Relaxed structures: Pd12AuSn3

A uniaxial stress strained Pd12AuSn3 along [001]. Positive strain is tensile. The atoms and the rest of the lattice relaxed, so that the only stress is the imposed one.

Pd12AuSn3 (P4/mmm), relaxed in r2SCAN (VASP):
{"group": "P4/mmm", "cell": {"a": 4.006, "c": 15.922}, "sites": [["Au", "1a", 0, 0, 0], ["Pd", "1c", 0.5, 0.5, 0], ["Pd", "1d", 0.5, 0.5, 0.5], ["Pd", "2h", 0.5, 0.5, 0.2503], ["Pd", "4i", 0, 0.5, 0.1253], ["Pd", "4i", 0, 0.5, 0.3742], ["Sn", "1b", 0, 0, 0.5], ["Sn", "2g", 0, 0, 0.2465]]}

Pd12AuSn3 (P4/mmm), relaxed in SOGGA (VASP):
{"group": "P4/mmm", "cell": {"a": 3.951, "c": 15.748}, "sites": [["Au", "1a", 0, 0, 0], ["Pd", "1c", 0.5, 0.5, 0], ["Pd", "1d", 0.5, 0.5, 0.5], ["Pd", "2h", 0.5, 0.5, 0.2498], ["Pd", "4i", 0, 0.5, 0.1243], ["Pd", "4i", 0, 0.5, 0.374], ["Sn", "1b", 0, 0, 0.5], ["Sn", "2g", 0, 0, 0.2464]]}

Pd12AuSn3 (P4/mmm), -2% uniaxial strain along [001], relaxed in r2SCAN (VASP):
{"group": "P4/mmm", "cell": {"a": 4.041, "c": 15.603}, "sites": [["Au", "1a", 0, 0, 0], ["Pd", "1c", 0.5, 0.5, 0], ["Pd", "1d", 0.5, 0.5, 0.5], ["Pd", "2h", 0.5, 0.5, 0.2497], ["Pd", "4i", 0, 0.5, 0.1251], ["Pd", "4i", 0, 0.5, 0.3739], ["Sn", "1b", 0, 0, 0.5], ["Sn", "2g", 0, 0, 0.2461]]}

Pd12AuSn3 (P4/mmm), -2% uniaxial strain along [001], relaxed in PBEsol (VASP):
{"group": "P4/mmm", "cell": {"a": 4.003, "c": 15.49}, "sites": [["Au", "1a", 0, 0, 0], ["Pd", "1c", 0.5, 0.5, 0], ["Pd", "1d", 0.5, 0.5, 0.5], ["Pd", "2h", 0.5, 0.5, 0.2494], ["Pd", "4i", 0, 0.5, 0.1243], ["Pd", "4i", 0, 0.5, 0.3737], ["Sn", "1b", 0, 0, 0.5], ["Sn", "2g", 0, 0, 0.2461]]}

Pd12AuSn3 (P4/mmm), -2% uniaxial strain along [001], relaxed in SOGGA (VASP):
{"group": "P4/mmm", "cell": {"a": 3.985, "c": 15.433}, "sites": [["Au", "1a", 0, 0, 0], ["Pd", "1c", 0.5, 0.5, 0], ["Pd", "1d", 0.5, 0.5, 0.5], ["Pd", "2h", 0.5, 0.5, 0.2493], ["Pd", "4i", 0, 0.5, 0.1242], ["Pd", "4i", 0, 0.5, 0.3737], ["Sn", "1b", 0, 0, 0.5], ["Sn", "2g", 0, 0, 0.2462]]}

Pd12AuSn3 (P4/mmm), -1% uniaxial strain along [001], relaxed in r2SCAN (VASP):
{"group": "P4/mmm", "cell": {"a": 4.023, "c": 15.763}, "sites": [["Au", "1a", 0, 0, 0], ["Pd", "1c", 0.5, 0.5, 0], ["Pd", "1d", 0.5, 0.5, 0.5], ["Pd", "2h", 0.5, 0.5, 0.25], ["Pd", "4i", 0, 0.5, 0.1252], ["Pd", "4i", 0, 0.5, 0.3741], ["Sn", "1b", 0, 0, 0.5], ["Sn", "2g", 0, 0, 0.2464]]}

Pd12AuSn3 (P4/mmm), -1% uniaxial strain along [001], relaxed in PBEsol (VASP):
{"group": "P4/mmm", "cell": {"a": 3.985, "c": 15.648}, "sites": [["Au", "1a", 0, 0, 0], ["Pd", "1c", 0.5, 0.5, 0], ["Pd", "1d", 0.5, 0.5, 0.5], ["Pd", "2h", 0.5, 0.5, 0.2497], ["Pd", "4i", 0, 0.5, 0.1244], ["Pd", "4i", 0, 0.5, 0.3739], ["Sn", "1b", 0, 0, 0.5], ["Sn", "2g", 0, 0, 0.2462]]}

Pd12AuSn3 (P4/mmm), -1% uniaxial strain along [001], relaxed in SOGGA (VASP):
{"group": "P4/mmm", "cell": {"a": 3.967, "c": 15.591}, "sites": [["Au", "1a", 0, 0, 0], ["Pd", "1c", 0.5, 0.5, 0], ["Pd", "1d", 0.5, 0.5, 0.5], ["Pd", "2h", 0.5, 0.5, 0.2495], ["Pd", "4i", 0, 0.5, 0.1243], ["Pd", "4i", 0, 0.5, 0.3739], ["Sn", "1b", 0, 0, 0.5], ["Sn", "2g", 0, 0, 0.2463]]}

Pd12AuSn3 (P4/mmm), +1% uniaxial strain along [001], relaxed in r2SCAN (VASP):
{"group": "P4/mmm", "cell": {"a": 3.99, "c": 16.081}, "sites": [["Au", "1a", 0, 0, 0], ["Pd", "1c", 0.5, 0.5, 0], ["Pd", "1d", 0.5, 0.5, 0.5], ["Pd", "2h", 0.5, 0.5, 0.2506], ["Pd", "4i", 0, 0.5, 0.1254], ["Pd", "4i", 0, 0.5, 0.3743], ["Sn", "1b", 0, 0, 0.5], ["Sn", "2g", 0, 0, 0.2464]]}

Pd12AuSn3 (P4/mmm), +1% uniaxial strain along [001], relaxed in PBEsol (VASP):
{"group": "P4/mmm", "cell": {"a": 3.952, "c": 15.964}, "sites": [["Au", "1a", 0, 0, 0], ["Pd", "1c", 0.5, 0.5, 0], ["Pd", "1d", 0.5, 0.5, 0.5], ["Pd", "2h", 0.5, 0.5, 0.2502], ["Pd", "4i", 0, 0.5, 0.1245], ["Pd", "4i", 0, 0.5, 0.3742], ["Sn", "1b", 0, 0, 0.5], ["Sn", "2g", 0, 0, 0.2462]]}

Pd12AuSn3 (P4/mmm), +1% uniaxial strain along [001], relaxed in SOGGA (VASP):
{"group": "P4/mmm", "cell": {"a": 3.934, "c": 15.906}, "sites": [["Au", "1a", 0, 0, 0], ["Pd", "1c", 0.5, 0.5, 0], ["Pd", "1d", 0.5, 0.5, 0.5], ["Pd", "2h", 0.5, 0.5, 0.2501], ["Pd", "4i", 0, 0.5, 0.1244], ["Pd", "4i", 0, 0.5, 0.3741], ["Sn", "1b", 0, 0, 0.5], ["Sn", "2g", 0, 0, 0.2464]]}

Pd12AuSn3 (P4/mmm), +2% uniaxial strain along [001], relaxed in r2SCAN (VASP):
{"group": "P4/mmm", "cell": {"a": 3.974, "c": 16.24}, "sites": [["Au", "1a", 0, 0, 0], ["Pd", "1c", 0.5, 0.5, 0], ["Pd", "1d", 0.5, 0.5, 0.5], ["Pd", "2h", 0.5, 0.5, 0.2509], ["Pd", "4i", 0, 0.5, 0.1254], ["Pd", "4i", 0, 0.5, 0.3745], ["Sn", "1b", 0, 0, 0.5], ["Sn", "2g", 0, 0, 0.2464]]}

Pd12AuSn3 (P4/mmm), +2% uniaxial strain along [001], relaxed in PBEsol (VASP):
{"group": "P4/mmm", "cell": {"a": 3.936, "c": 16.123}, "sites": [["Au", "1a", 0, 0, 0], ["Pd", "1c", 0.5, 0.5, 0], ["Pd", "1d", 0.5, 0.5, 0.5], ["Pd", "2h", 0.5, 0.5, 0.2506], ["Pd", "4i", 0, 0.5, 0.1246], ["Pd", "4i", 0, 0.5, 0.3743], ["Sn", "1b", 0, 0, 0.5], ["Sn", "2g", 0, 0, 0.2463]]}

Pd12AuSn3 (P4/mmm), +2% uniaxial strain along [001], relaxed in SOGGA (VASP):
{"group": "P4/mmm", "cell": {"a": 3.919, "c": 16.063}, "sites": [["Au", "1a", 0, 0, 0], ["Pd", "1c", 0.5, 0.5, 0], ["Pd", "1d", 0.5, 0.5, 0.5], ["Pd", "2h", 0.5, 0.5, 0.2504], ["Pd", "4i", 0, 0.5, 0.1244], ["Pd", "4i", 0, 0.5, 0.3743], ["Sn", "1b", 0, 0, 0.5], ["Sn", "2g", 0, 0, 0.2464]]}

Pd12AuSn3 (P4/mmm), +2% uniaxial strain along [001], other dimensions held, relaxed in r2SCAN (VASP):
{"group": "P4/mmm", "cell": {"a": 4.006, "c": 16.24}, "sites": [["Au", "1a", 0, 0, 0], ["Pd", "1c", 0.5, 0.5, 0], ["Pd", "1d", 0.5, 0.5, 0.5], ["Pd", "2h", 0.5, 0.5, 0.2508], ["Pd", "4i", 0, 0.5, 0.1255], ["Pd", "4i", 0, 0.5, 0.3744], ["Sn", "1b", 0, 0, 0.5], ["Sn", "2g", 0, 0, 0.2462]]}

Pd12AuSn3 (P4/mmm), +2% uniaxial strain along [001], other dimensions held, relaxed in PBEsol (VASP):
{"group": "P4/mmm", "cell": {"a": 3.968, "c": 16.123}, "sites": [["Au", "1a", 0, 0, 0], ["Pd", "1c", 0.5, 0.5, 0], ["Pd", "1d", 0.5, 0.5, 0.5], ["Pd", "2h", 0.5, 0.5, 0.2505], ["Pd", "4i", 0, 0.5, 0.1245], ["Pd", "4i", 0, 0.5, 0.3742], ["Sn", "1b", 0, 0, 0.5], ["Sn", "2g", 0, 0, 0.2461]]}

Pd12AuSn3 (P4/mmm), +2% uniaxial strain along [001], other dimensions held, relaxed in SOGGA (VASP):
{"group": "P4/mmm", "cell": {"a": 3.951, "c": 16.063}, "sites": [["Au", "1a", 0, 0, 0], ["Pd", "1c", 0.5, 0.5, 0], ["Pd", "1d", 0.5, 0.5, 0.5], ["Pd", "2h", 0.5, 0.5, 0.2503], ["Pd", "4i", 0, 0.5, 0.1244], ["Pd", "4i", 0, 0.5, 0.3742], ["Sn", "1b", 0, 0, 0.5], ["Sn", "2g", 0, 0, 0.2462]]}
